Ta3Mo4 (I4mm)

Ta3Mo4 was built from Ta3Mo4 (I4/mmm) by relaxing it anew from a structure of space group I4mm.

Structure relaxed by r2SCAN in the program VASP. Relaxed separately: PBEsol (VASP) and the machine-learned potential PET-OMat-S.

Computing times, on virtual CPUs of a shared Intel Xeon server
Method | k-points | One run
r2SCAN (VASP) | 11×11×11 | not given
PBEsol (VASP) | 11×11×11 | not given
r2SCAN-L (VASP) | 11×11×11 | not given
rSCAN (VASP) | 11×11×11 | not given
PET-OMat-S | n/a | under 1 s on 1 CPU
PBEsol+DMFT (w2dynamics) | 12×12×12 | 20 min on 16 CPUs
One run is the wall time to compute the 7-atom cell from scratch, at fixed geometry with those k-points, plus any analysis of its bands, orbitals and charges, which differs between methods. DMFT's k-points and times are for primitive cells, which can have fewer atoms, and one run covers its bands and all the iterations of its loop.

The density of states is a broadened average over interpolated bands, and can be 20% or more from the value at the Fermi level itself.

Formation energy (eV/atom): r2SCAN gives −0.147, PBEsol gives −0.143, PET-OMat-S gives −0.133
Volume per atom (Å³): r2SCAN gives 16.56, PBEsol gives 16.21, PET-OMat-S gives 16.72
Bulk modulus (GPa): PET-OMat-S gives 226
Density of states at E_F (states/eV per atom): r2SCAN gives 0.54, PBEsol gives 0.54

It has no band gap in r2SCAN, and the states at the Fermi level are mainly Mo d and Ta d. Dynamical mean-field theory (PBEsol+DMFT in w2dynamics; U = 3.2 eV and J = 0.53 eV on Mo d) describes the paramagnet at 600 K. Such results depend on U and J. The paramagnet is a Fermi liquid. It has a mass enhancement of 1.1 and no large unscreened d moment.

At 0 K, PET-OMat-S finds no imaginary vibration in a supercell of 28 atoms. In r2SCAN another structure, of space group I4/mmm, lies 49 meV/atom lower.

data_Ta3Mo4
_symmetry_space_group_name_H-M 'I4mm'
_symmetry_Int_Tables_number 107
_cell_length_a 3.204
_cell_length_b 3.204
_cell_length_c 22.594
_cell_angle_alpha 90
_cell_angle_beta 90
_cell_angle_gamma 90
loop_
_atom_site_label
_atom_site_fract_x
_atom_site_fract_y
_atom_site_fract_z
Mo1 0 0 0.7175
Mo2 0 0 0.4297
Mo3 0 0 0.2855
Mo4 0 0 0.1483
Ta1 0 0 0.9999
Ta2 0 0 0.8583
Ta3 0 0 0.5775